Relaxed structures: Ga3Al3P5As

Biaxial strain was applied to Ga3Al3P5As in the (0001) plane. Positive strain is tensile. Indices refer to the conventional cell of the ordered crystal (P3m1). The atoms and the rest of the lattice relaxed, so that the only stress is the imposed one.

Ga3Al3P5As (P3m1), -0.5% biaxial strain in the (0001) plane, relaxed in PBEsol (VASP):
{"group": "P3m1", "cell": {"a": 3.851, "c": 19.175}, "sites": [["Al", "1a", 0, 0, 0.8305], ["Al", "1b", "1/3", "2/3", 0.336], ["Al", "1b", "1/3", "2/3", 0.9958], ["As", "1a", 0, 0, 0.0432], ["Ga", "1a", 0, 0, 0.1707], ["Ga", "1a", 0, 0, 0.5007], ["Ga", "1b", "1/3", "2/3", 0.6651], ["P", "1a", 0, 0, 0.3774], ["P", "1a", 0, 0, 0.7066], ["P", "1b", "1/3", "2/3", 0.2119], ["P", "1b", "1/3", "2/3", 0.5419], ["P", "1b", "1/3", "2/3", 0.8721]]}

Ga3Al3P5As (P3m1), +0.5% biaxial strain in the (0001) plane, relaxed in PBEsol (VASP):
{"group": "P3m1", "cell": {"a": 3.889, "c": 19.09}, "sites": [["Al", "1a", 0, 0, 0.831], ["Al", "1b", "1/3", "2/3", 0.3363], ["Al", "1b", "1/3", "2/3", 0.9962], ["As", "1a", 0, 0, 0.0426], ["Ga", "1a", 0, 0, 0.171], ["Ga", "1a", 0, 0, 0.501], ["Ga", "1b", "1/3", "2/3", 0.6656], ["P", "1a", 0, 0, 0.3769], ["P", "1a", 0, 0, 0.7064], ["P", "1b", "1/3", "2/3", 0.2116], ["P", "1b", "1/3", "2/3", 0.5416], ["P", "1b", "1/3", "2/3", 0.8718]]}

Ga3Al3P5As (P3m1), +1% biaxial strain in the (0001) plane, relaxed in PBEsol (VASP):
{"group": "P3m1", "cell": {"a": 3.909, "c": 19.049}, "sites": [["Al", "1a", 0, 0, 0.8313], ["Al", "1b", "1/3", "2/3", 0.3365], ["Al", "1b", "1/3", "2/3", 0.9963], ["As", "1a", 0, 0, 0.0423], ["Ga", "1a", 0, 0, 0.1711], ["Ga", "1a", 0, 0, 0.5011], ["Ga", "1b", "1/3", "2/3", 0.6658], ["P", "1a", 0, 0, 0.3767], ["P", "1a", 0, 0, 0.7063], ["P", "1b", "1/3", "2/3", 0.2114], ["P", "1b", "1/3", "2/3", 0.5415], ["P", "1b", "1/3", "2/3", 0.8716]]}

Ga3Al3P5As (P3m1), +1% biaxial strain in the (0001) plane, other dimensions held, relaxed in PBEsol (VASP):
{"group": "P3m1", "cell": {"a": 3.909, "c": 19.132}, "sites": [["Al", "1a", 0, 0, 0.8311], ["Al", "1b", "1/3", "2/3", 0.3364], ["Al", "1b", "1/3", "2/3", 0.9963], ["As", "1a", 0, 0, 0.0425], ["Ga", "1a", 0, 0, 0.171], ["Ga", "1a", 0, 0, 0.501], ["Ga", "1b", "1/3", "2/3", 0.6657], ["P", "1a", 0, 0, 0.3768], ["P", "1a", 0, 0, 0.7064], ["P", "1b", "1/3", "2/3", 0.2115], ["P", "1b", "1/3", "2/3", 0.5416], ["P", "1b", "1/3", "2/3", 0.8718]]}
